Relaxed structures: SiO2

Films of SiO2 with (100) faces were cut to different thicknesses. Each has the bulk's composition, and bare surfaces. The in-plane lattice was held at the bulk's, and all atoms relaxed.

The (100) surface of SiO2 (P41212), 7.6 Å film, relaxed in PBEsol (GPAW):
18
Lattice="5.014 0 0 0 6.9758 0 0 0 19.5811" pbc="T T F"
O 0.609 2.155 7.489
O 3.116 3.077 7.489
Si 4.19 2.113 8.267
Si 1.683 3.119 8.267
O 3.566 0.617 8.404
O 1.059 4.615 8.404
O 1.985 2.549 9.791
O 4.492 2.683 9.791
Si 0.572 5.346 9.791
O 3.953 5.471 9.791
O 1.446 6.736 9.791
Si 3.079 6.862 9.791
O 3.566 0.617 11.178
O 1.059 4.615 11.178
Si 4.19 2.113 11.314
Si 1.683 3.119 11.314
O 0.609 2.155 12.092
O 3.116 3.077 12.092

The (100) surface of SiO2 (P41212), 10.1 Å film, relaxed in PBEsol (GPAW) (doubtful):
24
Lattice="5.014 0 0 0 6.9758 0 0 0 22.1055" pbc="T T F"
O 3.261 0.298 6.281
O 4.172 2.979 6.787
Si 3.155 1.647 6.993
O 1.715 2.155 7.647
Si 0.275 2.791 7.961
O 4.224 1.522 8.674
O 0.579 4.185 8.774
O 2.566 6.243 9.197
Si 3.767 0.267 9.729
Si 1.28 5.337 9.722
O 0.088 6.394 10.106
O 3.208 1.059 11.046
O 1.806 4.547 11.06
O 4.926 2.906 12
Si 3.734 1.849 12.384
Si 1.247 3.755 12.377
O 2.448 2.755 12.908
O 4.435 0.698 13.332
O 0.79 5.01 13.431
Si 4.739 6.279 14.145
O 3.299 5.643 14.458
Si 1.859 5.135 15.113
O 0.842 6.467 15.319
O 1.753 3.786 15.825
